Relaxed structures: Fe3Co

A uniaxial stress strained Fe3Co along [010]. Positive strain is tensile. Indices refer to the conventional cell of the ordered crystal (Cmmm). On the cubic axes of the simpler crystal in which Fe and Co aren't told apart, [010] is of the type <110>. The atoms and the rest of the lattice relaxed, so that the only stress is the imposed one.

Fe3Co (Cmmm), -3% uniaxial strain along [010], spin-polarized, relaxed in PBE (VASP):
{"group": "Cmmm", "cell": {"a": 2.882, "b": 3.908, "c": 8.064}, "sites": [["Co", "2d", 0, 0, 0.5], ["Fe", "2a", 0, 0, 0], ["Fe", "4l", 0, 0.5, 0.252]]}

Fe3Co (Cmmm), -1.5% uniaxial strain along [010], spin-polarized, relaxed in PBE (VASP):
{"group": "Cmmm", "cell": {"a": 2.858, "b": 3.969, "c": 8.057}, "sites": [["Co", "2d", 0, 0, 0.5], ["Fe", "2a", 0, 0, 0], ["Fe", "4l", 0, 0.5, 0.252]]}

Fe3Co (Cmmm), +1.5% uniaxial strain along [010], spin-polarized, relaxed in PBE (VASP):
{"group": "Cmmm", "cell": {"a": 2.819, "b": 4.089, "c": 8.041}, "sites": [["Co", "2d", 0, 0, 0.5], ["Fe", "2a", 0, 0, 0], ["Fe", "4l", 0, 0.5, 0.2519]]}

Fe3Co (Cmmm), +3% uniaxial strain along [010], spin-polarized, relaxed in PBE (VASP):
{"group": "Cmmm", "cell": {"a": 2.801, "b": 4.15, "c": 8.036}, "sites": [["Co", "2d", 0, 0, 0.5], ["Fe", "2a", 0, 0, 0], ["Fe", "4l", 0, 0.5, 0.2519]]}

Fe3Co (Cmmm), +3% uniaxial strain along [010], other dimensions held, spin-polarized, relaxed in PBE (VASP):
{"group": "Cmmm", "cell": {"a": 2.837, "b": 4.15, "c": 8.049}, "sites": [["Co", "2d", 0, 0, 0.5], ["Fe", "2a", 0, 0, 0], ["Fe", "4l", 0, 0.5, 0.2521]]}
